Relaxed structures: ZrTi3Ge4Si4

A uniaxial stress strained ZrTi3Ge4Si4 along [001]. Positive strain is tensile. Indices refer to the conventional cell of the ordered crystal (C2). The atoms and the rest of the lattice relaxed, so that the only stress is the imposed one.

ZrTi3Ge4Si4 (C2), relaxed in PBEsol (Quantum ESPRESSO):
{"group": "C2", "cell": {"a": 8.452, "b": 4.957, "c": 8.732, "beta": 90.06}, "sites": [["Ge", "4c", 0.0858, 0.2597, 0.2472], ["Ge", "4c", 0.1654, 0.9945, 0.9966], ["Si", "4c", 0.0873, 0.7388, 0.7511], ["Si", "4c", 0.1636, 0.5046, 0.5029], ["Ti", "2a", 0, 0.5043, 0], ["Ti", "4c", 0.2486, 0.7507, 0.252], ["Zr", "2b", 0, 0.9991, 0.5]]}

ZrTi3Ge4Si4 (C2), relaxed in PBE (CP2K):
{"group": "C2", "cell": {"a": 8.609, "b": 5.038, "c": 8.828, "beta": 90.04}, "sites": [["Ge", "4c", 0.0852, 0.2604, 0.2474], ["Ge", "4c", 0.1656, 0.9938, 0.9957], ["Si", "4c", 0.0872, 0.737, 0.7498], ["Si", "4c", 0.1641, 0.5056, 0.504], ["Ti", "2a", 0, 0.5061, 0], ["Ti", "4c", 0.2479, 0.7508, 0.2533], ["Zr", "2b", 0, 0.9985, 0.5]]}

ZrTi3Ge4Si4 (C2), -1% uniaxial strain along [001], relaxed in r2SCAN (VASP):
{"group": "C2", "cell": {"a": 8.554, "b": 5.011, "c": 8.67, "beta": 90.06}, "sites": [["Ge", "4c", 0.0866, 0.2612, 0.2473], ["Ge", "4c", 0.1648, 0.9941, 0.9963], ["Si", "4c", 0.0886, 0.7372, 0.751], ["Si", "4c", 0.1629, 0.5049, 0.5031], ["Ti", "2a", 0, 0.5048, 0], ["Ti", "4c", 0.2484, 0.7508, 0.252], ["Zr", "2b", 0, 0.9986, 0.5]]}

ZrTi3Ge4Si4 (C2), -1% uniaxial strain along [001], relaxed in PBEsol (Quantum ESPRESSO):
{"group": "C2", "cell": {"a": 8.464, "b": 4.973, "c": 8.644, "beta": 90.07}, "sites": [["Ge", "4c", 0.0855, 0.2602, 0.2472], ["Ge", "4c", 0.1658, 0.9944, 0.9967], ["Si", "4c", 0.0869, 0.7383, 0.7512], ["Si", "4c", 0.1641, 0.5047, 0.5028], ["Ti", "2a", 0, 0.5045, 0], ["Ti", "4c", 0.2486, 0.7508, 0.252], ["Zr", "2b", 0, 0.9988, 0.5]]}

ZrTi3Ge4Si4 (C2), -1% uniaxial strain along [001], relaxed in PBE (CP2K):
{"group": "C2", "cell": {"a": 8.62, "b": 5.055, "c": 8.74, "beta": 90.05}, "sites": [["Ge", "4c", 0.0849, 0.2608, 0.2473], ["Ge", "4c", 0.1661, 0.9936, 0.9957], ["Si", "4c", 0.0867, 0.7365, 0.7499], ["Si", "4c", 0.1647, 0.5057, 0.5038], ["Ti", "2a", 0, 0.5064, 0], ["Ti", "4c", 0.2479, 0.7509, 0.2532], ["Zr", "2b", 0, 0.9982, 0.5]]}

ZrTi3Ge4Si4 (C2), -0.5% uniaxial strain along [001], relaxed in r2SCAN (VASP):
{"group": "C2", "cell": {"a": 8.546, "b": 5.003, "c": 8.714, "beta": 90.06}, "sites": [["Ge", "4c", 0.0867, 0.261, 0.2473], ["Ge", "4c", 0.1646, 0.9942, 0.9963], ["Si", "4c", 0.0888, 0.7375, 0.751], ["Si", "4c", 0.1626, 0.5048, 0.5032], ["Ti", "2a", 0, 0.5047, 0], ["Ti", "4c", 0.2484, 0.7508, 0.2521], ["Zr", "2b", 0, 0.9988, 0.5]]}

ZrTi3Ge4Si4 (C2), -0.5% uniaxial strain along [001], relaxed in PBEsol (Quantum ESPRESSO):
{"group": "C2", "cell": {"a": 8.458, "b": 4.965, "c": 8.688, "beta": 90.06}, "sites": [["Ge", "4c", 0.0857, 0.26, 0.2473], ["Ge", "4c", 0.1656, 0.9945, 0.9967], ["Si", "4c", 0.0871, 0.7385, 0.7512], ["Si", "4c", 0.1639, 0.5046, 0.5029], ["Ti", "2a", 0, 0.5044, 0], ["Ti", "4c", 0.2486, 0.7507, 0.252], ["Zr", "2b", 0, 0.9989, 0.5]]}

ZrTi3Ge4Si4 (C2), -0.5% uniaxial strain along [001], relaxed in PBE (CP2K):
{"group": "C2", "cell": {"a": 8.614, "b": 5.046, "c": 8.784, "beta": 90.05}, "sites": [["Ge", "4c", 0.0851, 0.2606, 0.2473], ["Ge", "4c", 0.1658, 0.9937, 0.9957], ["Si", "4c", 0.0869, 0.7368, 0.7499], ["Si", "4c", 0.1644, 0.5057, 0.5039], ["Ti", "2a", 0, 0.5062, 0], ["Ti", "4c", 0.2479, 0.7509, 0.2532], ["Zr", "2b", 0, 0.9984, 0.5]]}

ZrTi3Ge4Si4 (C2), +0.5% uniaxial strain along [001], relaxed in r2SCAN (VASP):
{"group": "C2", "cell": {"a": 8.533, "b": 4.987, "c": 8.801, "beta": 90.05}, "sites": [["Ge", "4c", 0.0871, 0.2605, 0.2474], ["Ge", "4c", 0.1642, 0.9943, 0.9963], ["Si", "4c", 0.0893, 0.7379, 0.7509], ["Si", "4c", 0.1621, 0.5048, 0.5033], ["Ti", "2a", 0, 0.5044, 0], ["Ti", "4c", 0.2485, 0.7507, 0.2522], ["Zr", "2b", 0, 0.999, 0.5]]}

ZrTi3Ge4Si4 (C2), +0.5% uniaxial strain along [001], relaxed in PBEsol (Quantum ESPRESSO):
{"group": "C2", "cell": {"a": 8.448, "b": 4.95, "c": 8.775, "beta": 90.06}, "sites": [["Ge", "4c", 0.0859, 0.2595, 0.2472], ["Ge", "4c", 0.1652, 0.9945, 0.9966], ["Si", "4c", 0.0875, 0.739, 0.7511], ["Si", "4c", 0.1635, 0.5046, 0.503], ["Ti", "2a", 0, 0.5042, 0], ["Ti", "4c", 0.2486, 0.7507, 0.2521], ["Zr", "2b", 0, 0.9992, 0.5]]}

ZrTi3Ge4Si4 (C2), +0.5% uniaxial strain along [001], relaxed in PBE (CP2K):
{"group": "C2", "cell": {"a": 8.604, "b": 5.03, "c": 8.872, "beta": 90.03}, "sites": [["Ge", "4c", 0.0854, 0.2602, 0.2474], ["Ge", "4c", 0.1654, 0.9939, 0.9957], ["Si", "4c", 0.0874, 0.7373, 0.7498], ["Si", "4c", 0.1638, 0.5056, 0.5041], ["Ti", "2a", 0, 0.5059, 0], ["Ti", "4c", 0.248, 0.7508, 0.2534], ["Zr", "2b", 0, 0.9986, 0.5]]}

ZrTi3Ge4Si4 (C2), +1% uniaxial strain along [001], relaxed in r2SCAN (VASP):
{"group": "C2", "cell": {"a": 8.528, "b": 4.98, "c": 8.845, "beta": 90.05}, "sites": [["Ge", "4c", 0.0872, 0.2603, 0.2474], ["Ge", "4c", 0.164, 0.9944, 0.9963], ["Si", "4c", 0.0895, 0.7381, 0.7509], ["Si", "4c", 0.1618, 0.5048, 0.5034], ["Ti", "2a", 0, 0.5042, 0], ["Ti", "4c", 0.2485, 0.7507, 0.2522], ["Zr", "2b", 0, 0.9992, 0.5]]}

ZrTi3Ge4Si4 (C2), +1% uniaxial strain along [001], relaxed in PBEsol (Quantum ESPRESSO):
{"group": "C2", "cell": {"a": 8.444, "b": 4.943, "c": 8.819, "beta": 90.05}, "sites": [["Ge", "4c", 0.086, 0.2593, 0.2472], ["Ge", "4c", 0.165, 0.9946, 0.9966], ["Si", "4c", 0.0877, 0.7392, 0.751], ["Si", "4c", 0.1633, 0.5045, 0.5031], ["Ti", "2a", 0, 0.5041, 0], ["Ti", "4c", 0.2486, 0.7506, 0.2521], ["Zr", "2b", 0, 0.9992, 0.5]]}

ZrTi3Ge4Si4 (C2), +1% uniaxial strain along [001], relaxed in PBE (CP2K):
{"group": "C2", "cell": {"a": 8.599, "b": 5.022, "c": 8.916, "beta": 90.02}, "sites": [["Ge", "4c", 0.0856, 0.26, 0.2475], ["Ge", "4c", 0.1651, 0.994, 0.9957], ["Si", "4c", 0.0877, 0.7376, 0.7497], ["Si", "4c", 0.1636, 0.5055, 0.5042], ["Ti", "2a", 0, 0.5057, 0], ["Ti", "4c", 0.248, 0.7507, 0.2534], ["Zr", "2b", 0, 0.9987, 0.5]]}

ZrTi3Ge4Si4 (C2), +1% uniaxial strain along [001], other dimensions held, relaxed in r2SCAN (VASP):
{"group": "C2", "cell": {"a": 8.539, "b": 4.994, "c": 8.845, "beta": 90.06}, "sites": [["Ge", "4c", 0.0872, 0.2604, 0.2474], ["Ge", "4c", 0.1641, 0.9943, 0.9963], ["Si", "4c", 0.0894, 0.738, 0.7508], ["Si", "4c", 0.1618, 0.5048, 0.5034], ["Ti", "2a", 0, 0.5043, 0], ["Ti", "4c", 0.2485, 0.7507, 0.2522], ["Zr", "2b", 0, 0.9991, 0.5]]}

ZrTi3Ge4Si4 (C2), +1% uniaxial strain along [001], other dimensions held, relaxed in PBEsol (Quantum ESPRESSO):
{"group": "C2", "cell": {"a": 8.452, "b": 4.957, "c": 8.819, "beta": 90.06}, "sites": [["Ge", "4c", 0.0859, 0.2594, 0.2472], ["Ge", "4c", 0.1651, 0.9945, 0.9966], ["Si", "4c", 0.0876, 0.7391, 0.751], ["Si", "4c", 0.1632, 0.5046, 0.5031], ["Ti", "2a", 0, 0.5042, 0], ["Ti", "4c", 0.2486, 0.7507, 0.2521], ["Zr", "2b", 0, 0.9992, 0.5]]}

ZrTi3Ge4Si4 (C2), +1% uniaxial strain along [001], other dimensions held, relaxed in PBE (CP2K):
{"group": "C2", "cell": {"a": 8.609, "b": 5.038, "c": 8.916, "beta": 90.04}, "sites": [["Ge", "4c", 0.0855, 0.26, 0.2474], ["Ge", "4c", 0.1653, 0.9939, 0.9956], ["Si", "4c", 0.0875, 0.7374, 0.7497], ["Si", "4c", 0.1636, 0.5056, 0.5042], ["Ti", "2a", 0, 0.5059, 0], ["Ti", "4c", 0.2479, 0.7507, 0.2535], ["Zr", "2b", 0, 0.9987, 0.5]]}
